Relaxed structures: Ta4V3C7

The amount of Mn in Ta4V3C7 was varied, by putting it in place of one V atom (site 2 of 2) in cells of 42 and 28 atoms. In each cell the atoms and the lattice relaxed.

Ta4V3C7 (R-3m), relaxed in r2SCAN:
{"group": "R-3m", "cell": {"a": 3.083, "c": 52.165}, "sites": [["C", "3b", 0, 0, 0.5], ["C", "6c", 0, 0, 0.0723], ["C", "6c", 0, 0, 0.2112], ["C", "6c", 0, 0, 0.3558], ["Ta", "6c", 0, 0, 0.2865], ["Ta", "6c", 0, 0, 0.431], ["V", "3a", 0, 0, 0], ["V", "6c", 0, 0, 0.1446]]}

Ta4V3C7 (R-3m), relaxed in PBEsol:
{"group": "R-3m", "cell": {"a": 3.065, "c": 51.838}, "sites": [["C", "3b", 0, 0, 0.5], ["C", "6c", 0, 0, 0.0723], ["C", "6c", 0, 0, 0.2109], ["C", "6c", 0, 0, 0.3555], ["Ta", "6c", 0, 0, 0.2865], ["Ta", "6c", 0, 0, 0.431], ["V", "3a", 0, 0, 0], ["V", "6c", 0, 0, 0.1446]]}

Mn substituting for V (site 2 of 2) in Ta4V3C7 (R-3m), 11.1% Mn, spin-polarized, relaxed in r2SCAN:
{"group": "C2/m", "cell": {"a": 5.34, "b": 9.251, "c": 17.503, "beta": 95.88}, "sites": [["C", "2d", 0, 0.5, 0.5], ["C", "4h", 0, 0.1668, 0.5], ["C", "4i", 0.0724, 0, 0.2173], ["C", "4i", 0.147, 0.5, 0.9326], ["C", "4i", 0.2107, 0, 0.6336], ["C", "8j", 0.0723, 0.3334, 0.2167], ["C", "8j", 0.1429, 0.1653, 0.9326], ["C", "8j", 0.2112, 0.3335, 0.6337], ["Mn", "2a", 0, 0, 0], ["Ta", "4i", 0.0678, 0.5, 0.7077], ["Ta", "4i", 0.2153, 0.5, 0.1413], ["Ta", "8j", 0.0699, 0.1676, 0.7077], ["Ta", "8j", 0.213, 0.166, 0.1412], ["V", "4g", 0, 0.3333, 0], ["V", "4i", 0.1438, 0, 0.4334], ["V", "8j", 0.1461, 0.3339, 0.435]]}

Mn substituting for V (site 2 of 2) in Ta4V3C7 (R-3m), 11.1% Mn, spin-polarized, relaxed in PBEsol:
{"group": "C2/m", "cell": {"a": 5.309, "b": 9.197, "c": 17.334, "beta": 95.88}, "sites": [["C", "2d", 0, 0.5, 0.5], ["C", "4h", 0, 0.1666, 0.5], ["C", "4i", 0.072, 0, 0.2162], ["C", "4i", 0.1483, 0.5, 0.9345], ["C", "4i", 0.211, 0, 0.6331], ["C", "8j", 0.0719, 0.3333, 0.2159], ["C", "8j", 0.1432, 0.1649, 0.9345], ["C", "8j", 0.2109, 0.3333, 0.6331], ["Mn", "2a", 0, 0, 0], ["Ta", "4i", 0.069, 0.5, 0.7077], ["Ta", "4i", 0.2146, 0.5, 0.1396], ["Ta", "8j", 0.0692, 0.1669, 0.7076], ["Ta", "8j", 0.2122, 0.1659, 0.1395], ["V", "4g", 0, 0.3334, 0], ["V", "4i", 0.1443, 0, 0.4331], ["V", "8j", 0.1445, 0.3334, 0.4335]]}

Mn substituting for V (site 2 of 2) in Ta4V3C7 (R-3m), 16.7% Mn, spin-polarized, relaxed in r2SCAN:
{"group": "R-3m", "cell": {"a": 3.085, "c": 104.056}, "sites": [["C", "6c", 0, 0, 0.0358], ["C", "6c", 0, 0, 0.1055], ["C", "6c", 0, 0, 0.1779], ["C", "6c", 0, 0, 0.2502], ["C", "6c", 0, 0, 0.3225], ["C", "6c", 0, 0, 0.3941], ["C", "6c", 0, 0, 0.4638], ["Mn", "3a", 0, 0, 0], ["Ta", "6c", 0, 0, 0.1432], ["Ta", "6c", 0, 0, 0.2156], ["Ta", "6c", 0, 0, 0.2849], ["Ta", "6c", 0, 0, 0.3566], ["V", "3b", 0, 0, 0.5], ["V", "6c", 0, 0, 0.0723], ["V", "6c", 0, 0, 0.4274]]}

Mn substituting for V (site 2 of 2) in Ta4V3C7 (R-3m), 16.7% Mn, spin-polarized, relaxed in PBEsol:
{"group": "R-3m", "cell": {"a": 3.069, "c": 102.882}, "sites": [["C", "6c", 0, 0, 0.0352], ["C", "6c", 0, 0, 0.105], ["C", "6c", 0, 0, 0.1779], ["C", "6c", 0, 0, 0.2506], ["C", "6c", 0, 0, 0.3231], ["C", "6c", 0, 0, 0.3939], ["C", "6c", 0, 0, 0.4636], ["Mn", "3a", 0, 0, 0], ["Ta", "6c", 0, 0, 0.1431], ["Ta", "6c", 0, 0, 0.2159], ["Ta", "6c", 0, 0, 0.2852], ["Ta", "6c", 0, 0, 0.3557], ["V", "3b", 0, 0, 0.5], ["V", "6c", 0, 0, 0.0717], ["V", "6c", 0, 0, 0.4272]]}
